Crystal record: BaAg2CuF8 (I-4)

The starting structure is a calculated one from the Alexandria database (agm004891786).

We optimised the atoms and lattice with plane-wave r2SCAN in VASP, keeping the symmetry. For comparison we relaxed it with PBEsol (VASP).

Computing times, on virtual CPUs of a shared Intel Xeon server
Method | k-points | One run
r2SCAN (VASP) | 8×8×8 | not given
PBEsol (VASP) | 8×8×8 | not given
MS1 (VASP) | 8×8×8 | not given
HSE06 (VASP) | 5×5×5 | not given
PBEsol+DMFT (w2dynamics) | 6×6×6 | 9.7 min on 8 CPUs
One run is the wall time to compute the 12-atom cell from scratch, at fixed geometry with those k-points, plus any analysis of its bands, orbitals and charges, which differs between methods. DMFT's k-points and times are for primitive cells, which can have fewer atoms, and one run covers its bands and all the iterations of its loop.

r2SCAN tends to overstate a metal's moments. r2SCAN often misses the gap of magnetic compounds like this one. The density of states is a broadened average over interpolated bands, and can be 20% or more from the value at the Fermi level itself. The spins were started parallel, and another order may lie lower.

The crystal is tetragonal (I-4). Its primitive cell in POSCAR format:
BaAg2CuF8
1.0
-2.9812 2.9812 4.678
2.9812 -2.9812 4.678
2.9812 2.9812 -4.678
F Cu Ag Ba
8 1 2 1
Direct
0.9365 0.327 0.2442
0.673 0.9172 0.6095
0.0828 0.6923 0.7558
0.3077 0.0635 0.3905
0.5934 0.9472 0.0726
0.0528 0.1253 0.6462
0.8747 0.5209 0.9274
0.4791 0.4066 0.3538
0.75 0.25 0.5
0 0 0
0.25 0.75 0.5
0.5 0.5 0

Property | r2SCAN | PBEsol
Formation energy (eV/atom) | −2.111 | −1.845
Spin moment per atom (μB) | 0.08 | 0.07
Volume per atom (Å³) | 13.86 | 13.73
Density of states within 0.4 eV of E_F (states/eV per atom) | 0.25 | 0.28

It has no band gap in r2SCAN, and the states at the Fermi level are mainly Ag d and F p. The machine-learned potential SevenNet-l3i5 has no result, as it relaxes the crystal to another structure. Dynamical mean-field theory (PBEsol+DMFT in w2dynamics; U = 9.4 eV and J = 0.98 eV on Cu d; a static U of 12 eV on F p) describes the paramagnet at 600 K. Such results depend on U and J, and some true Mott insulators stay metals. The paramagnet is a metal whose carriers scatter off the localised d electrons of Cu, so no mass enhancement is given. It has unscreened d moments of up to 1.0 μB.